Orthorhombic Cs2Tl2Br3Cl3 from first principles

The starting structure is that of CsTlCl3 (Fm-3m), with half of the Cl replaced by Br in one ordered arrangement.

Method
We optimised the atoms and lattice with plane-wave r2SCAN in VASP, keeping the symmetry. We then ran the hybrid r2SCAN0 (VASP) on the result. For comparison we relaxed it with PBEsol (VASP).

Computing times, on virtual CPUs of a shared Intel Xeon server
Method | k-points | One run
r2SCAN (VASP) | 4×4×4 | not given
r2SCAN (GPAW) | 4×4×4 | 6.9 min on 4 CPUs
PBEsol (VASP) | 4×4×4 | not given
r2SCAN+D4 (VASP) | 4×4×4 | not given
r2SCAN0 (VASP) | 2×2×2 | not given
One run is the wall time to compute the 10-atom cell from scratch, at fixed geometry with those k-points, plus any analysis of its bands, orbitals and charges, which differs between methods.

A machine-learned potential finds that this structure, once disturbed, distorts and gains at least 8 meV per atom. Spin-orbit coupling is left out of the properties listed below, though the crystal holds Tl. The formation energy's elemental references include the Br2 molecule.

Structure
The crystal is orthorhombic, Fmm2 (No. 42), with a = 11.182 Å, b = 11.672 Å, c = 11.448 Å. Its sites are Cl 4a (0, 0, 0.7673), 8d (0.2658, 0, 0.4929); Br 8c (0, 0.2638, 0.4971), 4a (0, 0, 0.2371); Cs 8b (1/4, 1/4, 0.2548); Tl 4a (0, 0, 0.5093), 4a (0, 0, 0.9968). Tl has 3 Br at 2.75 to 3.12 and 3 Cl at 2.62 to 2.98 Å.

Properties
Property | r2SCAN | r2SCAN0 | PBEsol
Band gap (eV) | 0.86 | 2.12 | 0.36
Formation energy (eV/atom) | −1.475 | n/a | −1.296
Volume per atom (Å³) | 37.35 | n/a | 35.96
Harmonic-mean electron mass (m_e) | 0.278 | n/a | 0.224
Harmonic-mean hole mass (m_e) | 0.53 | n/a | 0.49

In r2SCAN the gap is indirect; the valence edge is mainly Br p and Tl s; the conduction edge is mainly Tl s and Br p.

Stability
At 0 K, the machine-learned potential MACE-MPA-0 finds it unstable, with imaginary vibration at the zone centre (down to 29i cm⁻¹).